Tetragonal Sc2TiSiC from first principles

This crystal was modelled from Sc2TiGaC (P4/mmm) by replacing Ga by Si.

How was it computed?
r2SCAN: meta-GGA DFT (our DFT code), gave the structure
HSE06: hybrid DFT (our DFT code), relaxed for itself
PBEsol: plane-wave DFT (our DFT code), relaxed for itself
MACE-MPA-0: machine-learned potential, relaxed for itself

Computing times, on virtual CPUs of a shared AMD EPYC server
Method | k-points | One run
r2SCAN (our DFT code) | 8×8×9 | 25 s on 1 CPU
r2SCAN (VASP) | 8×8×9 | not given
PBEsol (our DFT code) | 8×8×9 | 20 s on 1 CPU
r2SCAN (our DFT code, second run) | 8×8×9 | 16 s on 1 CPU
TASK (VASP) | 8×8×9 | not given
HSE06 (our DFT code) | 7×7×7 | 52 s on 2 CPUs
MACE-MPA-0 | n/a | under 1 s on 1 CPU
PBEsol+DMFT (w2dynamics) | 12×10×10 | not given
One run is the wall time to compute the 5-atom cell from scratch, at fixed geometry with those k-points, plus any analysis of its bands, orbitals and charges, which differs between methods. DMFT's k-points and times are for primitive cells, which can have fewer atoms, and one run covers its bands and all the iterations of its loop.

A machine-learned potential finds that this structure, once disturbed, distorts and gains at least 22 meV per atom. The formation energy's elemental references include diamond-cubic C. HSE06 tends to make a metal's bands too wide and its moments too large, so a GGA is often nearer to measurement. The density of states is a broadened average over interpolated bands, and can be 20% or more from the value at the Fermi level itself.

Where are the atoms?
Tetragonal, P4/mmm (No. 123), with a = 4.395 Å, c = 4.160 Å
C 1b (0, 0, 1/2)
Sc 2e (0, 1/2, 1/2)
Ti 1a (0, 0, 0)
Si 1c (1/2, 1/2, 0)

What is known of its stability?
At 0 K, r2SCAN finds no imaginary vibration at the zone centre, though MACE-MPA-0 finds it unstable, with imaginary vibration in a supercell of 40 atoms (down to 100i cm⁻¹).

What does the calculation predict?
Formation energy (eV/atom): r2SCAN gives −0.738, HSE06 gives −0.706, PBEsol gives −0.693, MACE-MPA-0 gives −0.655
Volume per atom (Å³): r2SCAN gives 16.07, HSE06 gives 15.91, PBEsol gives 15.67, MACE-MPA-0 gives 16.14
Bulk modulus (GPa): HSE06 gives 133, PBEsol gives 131, MACE-MPA-0 gives 114
Density of states at E_F (states/eV per atom): r2SCAN gives 0.63, HSE06 gives 0.51, PBEsol gives 0.64
Shear modulus (GPa): HSE06 gives 99, PBEsol gives 95, MACE-MPA-0 gives 77
Debye temperature from elasticity (K): HSE06 gives 675, PBEsol gives 660, MACE-MPA-0 gives 597

It has no band gap in r2SCAN, and the states at the Fermi level are mainly Ti d and Sc d. It has none in HSE06 either. Dynamical mean-field theory (PBEsol+DMFT in w2dynamics; U = 3.7 eV and J = 0.57 eV on Ti d) describes the paramagnet at 600 K. Such results depend on U and J. The paramagnet is a Fermi liquid. It has a mass enhancement of 1.2 and no large unscreened d moment.